Relaxed structures: Cd2HgZnTe4

One point defect at a time was put into Cd2HgZnTe4: Cd-on-Hg antisite; Te-on-Hg antisite; Te interstitial. The perfect cell has 32 atoms. Its lattice was held, and the atoms relaxed.

Cd2HgZnTe4 (P-42m), relaxed in HSE06:
{"group": "P-42m", "cell": {"a": 6.454, "c": 6.46}, "sites": [["Cd", "2f", 0, 0.5, 0.5], ["Hg", "1d", 0.5, 0.5, 0], ["Te", "4n", 0.2398, 0.2398, 0.2404], ["Zn", "1a", 0, 0, 0]]}

A neutral Cd-on-Hg antisite in Cd2HgZnTe4 (P-42m), 32-atom cell, relaxed in HSE06:
{"group": "I-42m", "cell": {"a": 12.907, "c": 12.92}, "sites": [["Cd", "2a", 0, 0, 0], ["Cd", "16j", 0.0002, 0.25, 0.7499], ["Hg", "2b", 0, 0, 0.5], ["Hg", "4c", 0, 0.5, 0], ["Te", "8i", 0.13, 0.13, 0.8799], ["Te", "8i", 0.13, 0.13, 0.3798], ["Te", "16j", 0.13, 0.3699, 0.1202], ["Zn", "8i", 0.25, 0.25, 0.4998]]}

A neutral Cd-on-Hg antisite in Cd2HgZnTe4 (P-42m), 32-atom cell, relaxed in PBEsol:
{"group": "I-42m", "cell": {"a": 12.767, "c": 12.783}, "sites": [["Cd", "2a", 0, 0, 0], ["Cd", "16j", 0.0001, 0.2499, 0.7501], ["Hg", "2b", 0, 0, 0.5], ["Hg", "4c", 0, 0.5, 0], ["Te", "8i", 0.1302, 0.1302, 0.8803], ["Te", "8i", 0.1306, 0.1306, 0.3798], ["Te", "16j", 0.1305, 0.3694, 0.6202], ["Zn", "8i", 0.25, 0.25, 0.4999]]}

A neutral Cd-on-Hg antisite in Cd2HgZnTe4 (P-42m), 32-atom cell, relaxed in r2SCAN:
{"group": "I-42m", "cell": {"a": 12.891, "c": 12.91}, "sites": [["Cd", "2a", 0, 0, 0], ["Cd", "16j", 0.0002, 0.25, 0.7499], ["Hg", "2b", 0, 0, 0.5], ["Hg", "4c", 0, 0.5, 0], ["Te", "8i", 0.1303, 0.1303, 0.8803], ["Te", "8i", 0.1307, 0.1307, 0.38], ["Te", "16j", 0.1307, 0.3692, 0.12], ["Zn", "8i", 0.2499, 0.2499, 0.9998]]}

A neutral Te-on-Hg antisite in Cd2HgZnTe4 (P-42m), 32-atom cell, relaxed in HSE06:
32
Lattice="6.4537 -6.4537 -6.4602 6.4537 -6.4537 6.4602 -6.4537 -6.4537 -6.4602" pbc="T T T"
Te 1.377 -11.511 -11.225
Te 4.921 -17.801 -7.976
Te 1.57 -14.37 -7.96
Te -1.482 -11.318 -7.96
Te -4.913 -7.968 -7.976
Hg 3.183 -9.706 -6.482
Zn 6.344 -6.544 -6.426
Zn 0.036 -12.853 -6.294
Zn 6.393 -12.771 -6.349
Zn 0.118 -6.496 -6.349
Te 4.883 -14.461 -4.94
Te 4.836 -8.052 -4.851
Te -1.573 -8.005 -4.94
Te 1.593 -11.295 -4.819
Te 8.019 -11.322 -4.824
Te 1.567 -4.87 -4.824
Cd 6.42 -15.998 -3.16
Cd 3.244 -12.942 -3.22
Cd -0.053 -9.645 -3.22
Cd 6.503 -9.59 -3.174
Cd -3.109 -6.468 -3.16
Cd 3.299 -6.386 -3.174
Te 8.078 -14.396 -1.557
Te 5.084 -11.515 -1.605
Te 1.374 -7.805 -1.605
Te -1.507 -4.811 -1.557
Te 2.656 -10.232 -0.501
Hg 9.633 -9.716 -0.029
Hg 3.173 -3.256 -0.029
Te 4.898 -7.991 1.447
Cd 6.424 -9.513 3.174
Cd 3.376 -6.465 3.174

A neutral Te-on-Hg antisite in Cd2HgZnTe4 (P-42m), 32-atom cell, relaxed in PBEsol:
32
Lattice="6.3837 -6.3837 -6.3915 6.3837 -6.3837 6.3915 -6.3837 -6.3837 -6.3915" pbc="T T T"
Te 1.335 -11.414 -11.063
Te 1.553 -14.189 -7.867
Te -1.441 -11.196 -7.867
Hg 3.125 -9.624 -6.434
Zn 6.327 -12.628 -6.264
Zn 6.272 -6.477 -6.344
Zn 0.121 -6.422 -6.264
Zn 0.03 -12.719 -6.212
Te 4.824 -14.304 -4.901
Te -1.555 -7.925 -4.901
Te 1.564 -11.185 -4.753
Te 7.929 -11.203 -4.75
Te 4.771 -7.978 -4.815
Te 1.546 -4.82 -4.75
Cd 3.227 -12.792 -3.175
Cd -0.043 -9.523 -3.175
Cd 6.355 -15.808 -3.13
Cd 6.436 -9.459 -3.138
Cd -3.059 -6.394 -3.13
Cd 3.29 -6.313 -3.138
Te 5.058 -11.383 -1.585
Te 1.366 -7.69 -1.585
Te 1.514 -14.249 -1.504
Te 7.99 -14.212 -1.544
Te -1.501 -11.235 -1.504
Te -1.464 -4.759 -1.544
Te 2.606 -10.142 -0.504
Hg 9.515 -9.627 -0.042
Hg 3.122 -3.234 -0.042
Te 4.802 -7.948 1.365
Cd 6.343 -9.383 3.126
Cd 3.366 -6.406 3.126

A neutral Te-on-Hg antisite in Cd2HgZnTe4 (P-42m), 32-atom cell, relaxed in r2SCAN:
32
Lattice="6.4453 -6.4453 -6.455 6.4453 -6.4453 6.455 -6.4453 -6.4453 -6.455" pbc="T T T"
Te 1.358 -11.514 -11.194
Te 4.928 -17.789 -7.967
Te 1.566 -14.331 -7.95
Te -1.459 -11.306 -7.95
Hg 3.158 -9.714 -6.494
Zn 6.331 -6.541 -6.405
Zn 0.039 -12.833 -6.281
Zn 6.385 -12.753 -6.336
Zn 0.119 -6.486 -6.336
Te 4.875 -14.439 -4.951
Te -1.567 -7.997 -4.951
Te 4.822 -8.049 -4.857
Te 1.582 -11.29 -4.805
Te 7.999 -11.315 -4.81
Te 1.557 -4.872 -4.81
Cd 6.412 -15.961 -3.162
Cd 3.253 -12.923 -3.21
Cd -0.051 -9.618 -3.21
Cd 6.496 -9.56 -3.17
Cd -3.089 -6.46 -3.162
Cd 3.311 -6.376 -3.17
Te 8.064 -14.358 -1.555
Te 5.099 -11.498 -1.598
Te 1.374 -7.773 -1.598
Te -1.486 -4.807 -1.555
Te 1.528 -14.389 -1.512
Te 2.638 -10.234 -0.501
Hg 9.603 -9.719 -0.044
Hg 3.152 -3.269 -0.044
Te 4.886 -7.986 1.416
Cd 6.413 -9.485 3.164
Cd 3.387 -6.459 3.164

A neutral Te interstitial in Cd2HgZnTe4 (P-42m), 32-atom cell, relaxed in HSE06:
33
Lattice="6.4537 -6.4537 -6.4602 6.4537 -6.4537 6.4602 -6.4537 -6.4537 -6.4602" pbc="T T T"
Te 1.44 -11.475 -11.398
Cd 3.19 -12.899 -9.707
Cd 0.019 -9.722 -9.709
Te 4.884 -11.514 -7.891
Te 1.404 -8.02 -7.9
Zn 0.139 -12.767 -6.781
Hg 3.316 -9.591 -6.571
Hg 3.215 -16.113 -6.41
Hg -3.205 -9.69 -6.416
Zn 6.358 -6.554 -6.425
Zn 6.406 -13.012 -6.335
Zn -0.099 -6.507 -6.34
Te 1.67 -11.236 -4.94
Te 4.852 -14.501 -4.813
Te -1.589 -8.06 -4.816
Te 4.865 -8.048 -4.839
Cd 6.444 -9.767 -3.252
Cd 3.147 -6.467 -3.254
Cd 3.106 -12.951 -3.222
Cd -0.042 -9.802 -3.217
Cd 9.528 -12.885 -3.091
Cd 0.016 -3.396 -3.086
Te 4.904 -11.474 -1.592
Te 8.022 -8.074 -1.627
Te 1.44 -8.005 -1.591
Te 4.837 -4.883 -1.631
Te 11.29 -11.381 -1.459
Te 1.523 -1.623 -1.468
Hg 3.059 -9.853 -0.351
Te 7.94 -11.358 1.549
Te 1.555 -4.969 1.547
Te 5.863 -7.039 2.012
Te 3.9 -9.018 2.18
